AuScBr4 (C2/m)

AuScBr4 was derived from AuInBr4 (C2/m; itself made from CdCl2 by substitution) by replacing In by Sc.

Structure relaxed by PBE+D3(BJ) in the program VASP. Also run on that structure: the hybrid HSEsol (VASP). Relaxed separately: the machine-learned potential PET-OMat-S+D3(BJ).

Computing times, on virtual CPUs of a shared server
Method | k-points | One run
PBE+D3(BJ) (VASP) | 7×7×4 | not given
r2SCAN (GPAW) | 7×7×4 | 9.2 min on 4 CPUs
HSEsol (VASP) | 4×4×2 | not given
PET-OMat-S+D3(BJ) | n/a | under 1 s on 1 CPU
One run is the wall time to compute the 6-atom cell from scratch, at fixed geometry with those k-points, plus any analysis of its bands, orbitals and charges, which differs between methods.

A machine-learned potential finds that this structure, once disturbed, distorts and gains at least 86 meV per atom. The formation energy's elemental references include the Br2 molecule.

The crystal is monoclinic (C2/m). Its primitive cell in POSCAR format:
AuScBr4
1.0
6.2687 -1.9444 0.1896
6.2687 1.9444 0.1896
-0.9973 0 7.1805
Br Sc Au
4 1 1
Direct
0.8895 0.8895 0.6642
0.6302 0.6302 0.9057
0.3698 0.3698 0.0943
0.1105 0.1105 0.3358
0 0 0
0.5 0.5 0.5

Sc has 6 Br at 2.67 Å; Au has 6 Br at 2.73 to 3.21 Å.

At 0 K, PBE+D3(BJ) finds it unstable, with imaginary vibration at the zone centre (down to 38i cm⁻¹), though local-orbital LDA in the program SIESTA finds no imaginary vibration at the zone centre.

Property | PBE+D3(BJ) | HSEsol | PET-OMat-S+D3(BJ)
Band gap (eV) | 0.74 | 1.81 | n/a
Formation energy (eV/atom) | −1.236 | n/a | −1.290
Volume per atom (Å³) | 29.30 | n/a | 29.18
Harmonic-mean hole mass (m_e) | 1.03 | n/a | n/a
Highest TO phonon at Γ (cm⁻¹) | 262 | n/a | 263

In PBE+D3(BJ) the gap is nearly direct; the valence edge is mainly Au d and Br p; the conduction edge is mainly Sc d. Local-orbital LDA in the program SIESTA disagrees on the volume per atom, giving 26.48 Å³.